Relaxed structures: In2PBr

Biaxial strain was applied to a sheet of In2PBr in its plane. Positive strain is tensile. Only the atoms relaxed in the strained cells.

A sheet of In2PBr, relaxed in PBEsol (VASP):
8
Lattice="5.4706 0 0 0 3.8034 0 0 0 22.39" pbc="T T F"
Br 1.076 0 6.498
In 1.237 1.902 8.461
P 5.17 0 9.852
In 3.458 1.902 10.194
In 0.722 0 12.196
P 2.435 1.902 12.538
In 3.972 0 13.929
Br 3.812 1.902 15.892

A sheet of In2PBr, -1.2% biaxial strain in its plane, relaxed in PBEsol (VASP):
8
Lattice="5.4061 0 0 0 3.7576 0 0 0 22.39" pbc="T T F"
Br 1.023 0 6.465
In 1.227 1.879 8.435
P 5.143 0 9.857
In 3.419 1.879 10.175
In 0.716 0 12.215
P 2.44 1.879 12.533
In 3.93 0 13.955
Br 3.726 1.879 15.925

A sheet of In2PBr, +1.2% biaxial strain in its plane, relaxed in PBEsol (VASP):
8
Lattice="5.5374 0 0 0 3.8489 0 0 0 22.39" pbc="T T F"
Br 1.131 0 6.529
In 1.25 1.924 8.484
P 5.197 0 9.846
In 3.497 1.924 10.216
In 0.729 0 12.174
P 2.428 1.924 12.544
In 4.018 0 13.906
Br 3.9 1.924 15.861

A sheet of In2PBr, +2.4% biaxial strain in its plane, relaxed in PBEsol (VASP):
8
Lattice="5.603 0 0 0 3.8945 0 0 0 22.39" pbc="T T F"
Br 1.179 0 6.558
In 1.266 1.947 8.502
P 5.222 0 9.841
In 3.539 1.947 10.24
In 0.738 0 12.15
P 2.421 1.947 12.549
In 4.067 0 13.888
Br 3.98 1.947 15.832
